Relaxed structures: Si3C2Ge

Biaxial strain was applied to Si3C2Ge in the (001) plane. Positive strain is tensile. Indices refer to the conventional cell of the ordered crystal (Imm2). The atoms and the rest of the lattice relaxed, so that the only stress is the imposed one.

Si3C2Ge (Imm2), -1% biaxial strain in the (001) plane, relaxed in r2SCAN (VASP):
{"group": "Imm2", "cell": {"a": 3.206, "b": 10.015, "c": 4.841}, "sites": [["C", "4d", 0, 0.1743, 0.9972], ["Ge", "2b", 0, 0.5, 0.9895], ["Si", "2a", 0, 0, 0.8313], ["Si", "4d", 0, 0.3092, 0.7174]]}

Si3C2Ge (Imm2), -1% biaxial strain in the (001) plane, relaxed in PBE (GPAW):
{"group": "Imm2", "cell": {"a": 3.208, "b": 10.116, "c": 4.899}, "sites": [["C", "4d", 0, 0.1751, 0.9964], ["Ge", "2b", 0, 0.5, 0.9867], ["Si", "2a", 0, 0, 0.8395], ["Si", "4d", 0, 0.308, 0.7155]]}

Si3C2Ge (Imm2), -2% biaxial strain in the (001) plane, relaxed in r2SCAN (VASP):
{"group": "Imm2", "cell": {"a": 3.174, "b": 9.914, "c": 4.875}, "sites": [["C", "4d", 0, 0.1745, 0.9972], ["Ge", "2b", 0, 0.5, 0.9894], ["Si", "2a", 0, 0, 0.832], ["Si", "4d", 0, 0.3091, 0.717]]}

Si3C2Ge (Imm2), -2% biaxial strain in the (001) plane, relaxed in PBE (GPAW):
{"group": "Imm2", "cell": {"a": 3.175, "b": 10.013, "c": 4.941}, "sites": [["C", "4d", 0, 0.1756, 0.0037], ["Ge", "2b", 0, 0.5, 0.0139], ["Si", "2a", 0, 0, 0.1581], ["Si", "4d", 0, 0.3077, 0.2853]]}

Si3C2Ge (Imm2), -3% biaxial strain in the (001) plane, relaxed in r2SCAN (VASP):
{"group": "Imm2", "cell": {"a": 3.142, "b": 9.813, "c": 4.913}, "sites": [["C", "4d", 0, 0.1748, 0.0028], ["Ge", "2b", 0, 0.5, 0.0111], ["Si", "2a", 0, 0, 0.1662], ["Si", "4d", 0, 0.3088, 0.2836]]}

Si3C2Ge (Imm2), -3% biaxial strain in the (001) plane, relaxed in PBE (GPAW):
{"group": "Imm2", "cell": {"a": 3.143, "b": 9.911, "c": 4.984}, "sites": [["C", "4d", 0, 0.1763, 0.0038], ["Ge", "2b", 0, 0.5, 0.0147], ["Si", "2a", 0, 0, 0.155], ["Si", "4d", 0, 0.3074, 0.2863]]}

Si3C2Ge (Imm2), -3% biaxial strain in the (001) plane, other dimensions held, relaxed in r2SCAN (VASP):
{"group": "Imm2", "cell": {"a": 3.142, "b": 9.813, "c": 4.807}, "sites": [["C", "4d", 0, 0.1746, 0.9975], ["Ge", "2b", 0, 0.5, 0.9884], ["Si", "2a", 0, 0, 0.8335], ["Si", "4d", 0, 0.3087, 0.7166]]}

Si3C2Ge (Imm2), -3% biaxial strain in the (001) plane, other dimensions held, relaxed in PBE (GPAW):
{"group": "Imm2", "cell": {"a": 3.143, "b": 9.911, "c": 4.854}, "sites": [["C", "4d", 0, 0.1757, 0.9964], ["Ge", "2b", 0, 0.5, 0.985], ["Si", "2a", 0, 0, 0.8437], ["Si", "4d", 0, 0.3073, 0.7142]]}
